Relaxed structures: Cs2MgPbP2

In Cs2MgPbP2, a fraction x of the P atoms was replaced by As. Every composition used one cell of 12 atoms with 4 of these sites, and the atoms and the lattice relaxed.

Cs2MgPbP2 (P-4m2), relaxed in PBEsol (Quantum ESPRESSO):
{"group": "P-4m2", "cell": {"a": 4.904, "c": 7.829}, "sites": [["Cs", "2g", 0, 0.5, 0.6415], ["Mg", "1a", 0, 0, 0], ["P", "2g", 0, 0.5, 0.1704], ["Pb", "1b", 0.5, 0.5, 0]]}

Cs4Mg2Pb2AsP3 (Fmm2), relaxed in PBEsol (Quantum ESPRESSO):
{"group": "Fmm2", "cell": {"a": 9.692, "b": 10.037, "c": 15.792}, "sites": [["As", "4a", 0, 0, 0.3414], ["Cs", "4a", 0, 0, 0.0711], ["Cs", "4a", 0, 0, 0.5727], ["Cs", "8b", 0.25, 0.25, 0.4288], ["Mg", "8c", 0, 0.2462, 0.7485], ["P", "4a", 0, 0, 0.8344], ["P", "8b", 0.25, 0.25, 0.1661], ["Pb", "8d", 0.249, 0, 0.7467]]}

Cs2MgPbAsP (Pmm2), relaxed in r2SCAN (VASP):
{"group": "Pmm2", "cell": {"a": 4.901, "b": 5.132, "c": 8.107}, "sites": [["As", "1b", 0, 0.5, 0.8255], ["Cs", "1b", 0, 0.5, 0.3562], ["Cs", "1c", 0.5, 0, 0.6425], ["Mg", "1a", 0, 0, 0.0055], ["P", "1c", 0.5, 0, 0.1613], ["Pb", "1d", 0.5, 0.5, 0.009]]}

Cs2MgPbAsP (Pmm2), relaxed in PBEsol (Quantum ESPRESSO):
{"group": "Pmm2", "cell": {"a": 4.859, "b": 5.058, "c": 7.955}, "sites": [["As", "1b", 0, 0.5, 0.8206], ["Cs", "1b", 0, 0.5, 0.3545], ["Cs", "1c", 0.5, 0, 0.6432], ["Mg", "1a", 0, 0, 0.0051], ["P", "1c", 0.5, 0, 0.1673], ["Pb", "1d", 0.5, 0.5, 0.0093]]}

Cs4Mg2Pb2As3P (Fmm2), relaxed in r2SCAN (VASP):
{"group": "Fmm2", "cell": {"a": 9.911, "b": 10.266, "c": 16.321}, "sites": [["As", "4a", 0, 0, 0.1637], ["As", "8b", 0.25, 0.25, 0.3372], ["Cs", "4a", 0, 0, 0.4282], ["Cs", "4a", 0, 0, 0.9275], ["Cs", "8b", 0.25, 0.25, 0.0723], ["Mg", "8d", 0.2459, 0, 0.7484], ["P", "4a", 0, 0, 0.6706], ["Pb", "8c", 0, 0.2487, 0.7471]]}

Cs2MgPbAs2 (P-4m2), relaxed in r2SCAN (VASP):
{"group": "P-4m2", "cell": {"a": 5.064, "c": 8.229}, "sites": [["As", "2g", 0, 0.5, 0.1736], ["Cs", "2g", 0, 0.5, 0.6453], ["Mg", "1a", 0, 0, 0], ["Pb", "1b", 0.5, 0.5, 0]]}

Cs2MgPbAs2 (P-4m2), relaxed in PBEsol (Quantum ESPRESSO):
{"group": "P-4m2", "cell": {"a": 5.007, "c": 8.078}, "sites": [["As", "2g", 0, 0.5, 0.1786], ["Cs", "2g", 0, 0.5, 0.647], ["Mg", "1a", 0, 0, 0], ["Pb", "1b", 0.5, 0.5, 0]]}
